Relaxed structures: Mg2ZrO4

In Mg2ZrO4, one Mg atom in 8 was replaced by Na, Ga or Au. All runs used one cell of 28 atoms, in which the atoms and the lattice relaxed.

Na substituting for Mg in Mg2ZrO4 (I41/amd), 1 in 8, spin-polarized, relaxed in r2SCAN:
{"group": "P2/m", "cell": {"a": 6.124, "b": 6.181, "c": 8.676, "beta": 90.4}, "sites": [["Mg", "1a", 0, 0, 0], ["Mg", "1f", 0, 0.5, 0.5], ["Mg", "1h", 0.5, 0.5, 0.5], ["Mg", "4o", 0.2498, 0.25, 0.7486], ["Na", "1d", 0.5, 0, 0], ["O", "2m", 0.0098, 0, 0.7551], ["O", "2m", 0.4774, 0, 0.7362], ["O", "2n", 0.0176, 0.5, 0.7386], ["O", "2n", 0.4875, 0.5, 0.7451], ["O", "4o", 0.2289, 0.2479, 0.9886], ["O", "4o", 0.2485, 0.269, 0.5071], ["Zr", "2m", 0.251, 0, 0.3819], ["Zr", "2n", 0.2418, 0.5, 0.1266]]}

Na substituting for Mg in Mg2ZrO4 (I41/amd), 1 in 8, spin-polarized, relaxed in PBEsol:
{"group": "P2/m", "cell": {"a": 6.125, "b": 6.177, "c": 8.663, "beta": 90.51}, "sites": [["Mg", "1a", 0, 0, 0], ["Mg", "1f", 0, 0.5, 0.5], ["Mg", "1h", 0.5, 0.5, 0.5], ["Mg", "4o", 0.2497, 0.2505, 0.7493], ["Na", "1d", 0.5, 0, 0], ["O", "2m", 0.0095, 0, 0.7546], ["O", "2m", 0.4775, 0, 0.7347], ["O", "2n", 0.0169, 0.5, 0.7388], ["O", "2n", 0.4876, 0.5, 0.7451], ["O", "4o", 0.2294, 0.2483, 0.989], ["O", "4o", 0.2485, 0.2686, 0.507], ["Zr", "2m", 0.2509, 0, 0.3822], ["Zr", "2n", 0.2419, 0.5, 0.1262]]}

Ga substituting for Mg in Mg2ZrO4 (I41/amd), 1 in 8, relaxed in r2SCAN:
{"group": "P2/m", "cell": {"a": 6.103, "b": 6.131, "c": 8.661, "beta": 90.39}, "sites": [["Ga", "1d", 0.5, 0, 0], ["Mg", "1a", 0, 0, 0], ["Mg", "1f", 0, 0.5, 0.5], ["Mg", "1h", 0.5, 0.5, 0.5], ["Mg", "4o", 0.251, 0.2509, 0.7498], ["O", "2m", 0.0138, 0, 0.7581], ["O", "2m", 0.4871, 0, 0.7595], ["O", "2n", 0.017, 0.5, 0.7403], ["O", "2n", 0.4873, 0.5, 0.7457], ["O", "4o", 0.2504, 0.2649, 0.5088], ["O", "4o", 0.2538, 0.2302, 0.9931], ["Zr", "2m", 0.2495, 0, 0.3786], ["Zr", "2n", 0.2414, 0.5, 0.1247]]}

Ga substituting for Mg in Mg2ZrO4 (I41/amd), 1 in 8, relaxed in PBEsol:
{"group": "P2/m", "cell": {"a": 6.102, "b": 6.129, "c": 8.662, "beta": 90.38}, "sites": [["Ga", "1d", 0.5, 0, 0], ["Mg", "1a", 0, 0, 0], ["Mg", "1f", 0, 0.5, 0.5], ["Mg", "1h", 0.5, 0.5, 0.5], ["Mg", "4o", 0.2508, 0.2508, 0.7498], ["O", "2m", 0.0127, 0, 0.7574], ["O", "2m", 0.487, 0, 0.7575], ["O", "2n", 0.0162, 0.5, 0.7405], ["O", "2n", 0.4883, 0.5, 0.7461], ["O", "4o", 0.2503, 0.2644, 0.5086], ["O", "4o", 0.2519, 0.2321, 0.9931], ["Zr", "2m", 0.2494, 0, 0.3788], ["Zr", "2n", 0.2417, 0.5, 0.1251]]}

Ga substituting for Mg in Mg2ZrO4 (I41/amd), 1 in 8, relaxed in HSE06:
{"group": "P2/m", "cell": {"a": 6.101, "b": 6.128, "c": 8.663, "beta": 90.37}, "sites": [["Ga", "1d", 0.5, 0, 0], ["Mg", "1a", 0, 0, 0], ["Mg", "1f", 0, 0.5, 0.5], ["Mg", "1h", 0.5, 0.5, 0.5], ["Mg", "4o", 0.2507, 0.2509, 0.7495], ["O", "2m", 0.0123, 0, 0.7572], ["O", "2m", 0.4873, 0, 0.7572], ["O", "2n", 0.0157, 0.5, 0.7404], ["O", "2n", 0.4887, 0.5, 0.7461], ["O", "4o", 0.2502, 0.2641, 0.5082], ["O", "4o", 0.2521, 0.2323, 0.9933], ["Zr", "2m", 0.2495, 0, 0.3788], ["Zr", "2n", 0.2415, 0.5, 0.125]]}

Au substituting for Mg in Mg2ZrO4 (I41/amd), 1 in 8, spin-polarized, relaxed in r2SCAN:
{"group": "P2/m", "cell": {"a": 6.117, "b": 6.169, "c": 8.782, "beta": 90.06}, "sites": [["Au", "1a", 0, 0, 0], ["Mg", "1d", 0.5, 0, 0], ["Mg", "1f", 0, 0.5, 0.5], ["Mg", "1h", 0.5, 0.5, 0.5], ["Mg", "4o", 0.2559, 0.2494, 0.7436], ["O", "2m", 0.0358, 0, 0.707], ["O", "2m", 0.4998, 0, 0.7579], ["O", "2n", 0.0135, 0.5, 0.7443], ["O", "2n", 0.4874, 0.5, 0.7447], ["O", "4o", 0.2579, 0.2746, 0.508], ["O", "4o", 0.2596, 0.2429, 0.9867], ["Zr", "2m", 0.2487, 0, 0.391], ["Zr", "2n", 0.2505, 0.5, 0.1274]]}

Au substituting for Mg in Mg2ZrO4 (I41/amd), 1 in 8, spin-polarized, relaxed in PBEsol:
{"group": "P2/m", "cell": {"a": 6.099, "b": 6.152, "c": 8.8, "beta": 90.09}, "sites": [["Au", "1d", 0.5, 0, 0], ["Mg", "1a", 0, 0, 0], ["Mg", "1f", 0, 0.5, 0.5], ["Mg", "1h", 0.5, 0.5, 0.5], ["Mg", "4o", 0.2451, 0.2488, 0.7442], ["O", "2m", 0.0009, 0, 0.7583], ["O", "2m", 0.4666, 0, 0.7085], ["O", "2n", 0.0124, 0.5, 0.7446], ["O", "2n", 0.4872, 0.5, 0.7445], ["O", "4o", 0.2403, 0.2422, 0.9876], ["O", "4o", 0.2424, 0.2733, 0.5083], ["Zr", "2m", 0.2502, 0, 0.3903], ["Zr", "2n", 0.2486, 0.5, 0.1274]]}
